Crystal record: InGaBiAs (P-4m2)

InGaBiAs was modelled from InSb (F-43m) by replacing 50% of the Sb by Bi in an ordered pattern, then replacing Sb by As, then making a 2 + 2 superlattice of In and Ga (001) planes (on the ordered crystal's own axes).

r2SCAN: meta-GGA DFT (VASP), gave the structure
PBEsol: plane-wave DFT (VASP), relaxed for itself
PET-MAD-S 1.6: machine-learned potential, relaxed for itself
vdW-DF3-opt1: plane-wave DFT (Quantum ESPRESSO), at the r2SCAN geometry

Computing times, on virtual CPUs of a shared Intel Xeon server
Method | k-points | One run
r2SCAN (VASP) | 8×8×3 | not given
r2SCAN (GPAW) | 8×8×3 | 2 min on 8 CPUs
PBEsol (VASP) | 8×8×3 | not given
vdW-DF3-opt1 (Quantum ESPRESSO) | 8×8×3 | not given
TASK (VASP) | 8×8×3 | not given
MN12-SX (VASP) | 5×5×2 | not given
HSE06 (VASP) | 8×8×4 | not given
PET-MAD-S 1.6 | n/a | under 1 s on 1 CPU
One run is the wall time to compute the 8-atom cell from scratch, at fixed geometry with those k-points, plus any analysis of its bands, orbitals and charges, which differs between methods. HSE06 (VASP) takes its exact exchange from every second k-point along each axis.

The density of states is a broadened average over interpolated bands, and can be 20% or more from the value at the Fermi level itself.

data_InGaBiAs
_symmetry_space_group_name_H-M 'P-4m2'
_symmetry_Int_Tables_number 115
_cell_length_a 4.381
_cell_length_b 4.381
_cell_length_c 12.568
_cell_angle_alpha 90
_cell_angle_beta 90
_cell_angle_gamma 90
loop_
_atom_site_label
_atom_site_fract_x
_atom_site_fract_y
_atom_site_fract_z
Ga1 0 0.5 0.1056
In1 0.5 0 0.3792
Bi1 0 0 0.233
As1 0.5 0.5 0
As2 0.5 0.5 0.5

Property | r2SCAN | PBEsol | PET-MAD-S 1.6 | vdW-DF3-opt1
Formation energy (eV/atom) | −0.165 | −0.036 | −0.171 | n/a
Volume per atom (Å³) | 30.15 | 29.84 | 30.15 | n/a
Bulk modulus (GPa) | n/a | 48 | 47 | n/a
Density of states within 0.4 eV of E_F (states/eV per atom) | 0.09 | 0.14 | n/a | 0.15
Shear modulus (GPa) | n/a | 20 | 24 | n/a
Debye temperature from elasticity (K) | n/a | 189 | 207 | n/a

It has no band gap in r2SCAN. It has none in HSE06 either.

At 0 K, PBEsol finds no imaginary vibration at the zone centre.